CdHgSi2P4 (I-4)

This crystal was built from MgHgSi2P4 (I-4) by replacing Mg by Cd.

Method
Structure relaxed by PBEsol in our DFT code. Also run on that structure: the hybrid HSE06 (our DFT code) and r2SCAN (VASP). Relaxed separately: the machine-learned potential PET-OMat-S.

Computing times, on virtual CPUs of a shared Intel Xeon server
Method | k-points | One run
PBEsol (our DFT code) | 9×9×9 | 2 min on 1 CPU
r2SCAN (VASP) | 9×9×9 | not given
HSE06 (our DFT code) | 9×9×9 | 2.1 min on 12 CPUs
HISS (our DFT code) | 9×9×9 | 2.1 min on 12 CPUs
PET-OMat-S | n/a | under 1 s on 1 CPU
One run is the wall time to compute the 8-atom cell from scratch, at fixed geometry with those k-points, plus any analysis of its bands, orbitals and charges, which differs between methods.

Spin-orbit coupling is left out of the properties listed below, though the crystal holds Hg. The formation energy's elemental references include orthorhombic P.

Structure
The crystal is tetragonal, I-4 (No. 82), with a = 5.626 Å, c = 10.553 Å. Its sites are Cd 2a (0, 0, 0); Si 2b (0, 0, 1/2), 2c (0, 1/2, 1/4); P 8g (0.208, 0.250, 0.3751); Hg 2d (1/2, 0, 1/4). Cd has 4 P at 2.53 Å; Si has 4 P at 2.26 Å; Hg has 4 P at 2.53 Å.

Stability
At 0 K, PET-OMat-S finds no imaginary vibration in a supercell of 64 atoms.

Properties
Property | PBEsol | HSE06 | PET-OMat-S | r2SCAN
Band gap (eV) | 1.26 | 2.01 | n/a | 1.61
Formation energy (eV/atom) | −0.160 | n/a | −0.142 | n/a
Volume per atom (Å³) | 20.88 | n/a | 21.69 | n/a
Bulk modulus (GPa) | n/a | n/a | 75 | n/a
Harmonic-mean electron mass (m_e) | 0.308 | 0.403 | n/a | 0.320
Harmonic-mean hole mass (m_e) | 0.24 | 0.29 | n/a | 0.28

In PBEsol the valence edge is mainly P p.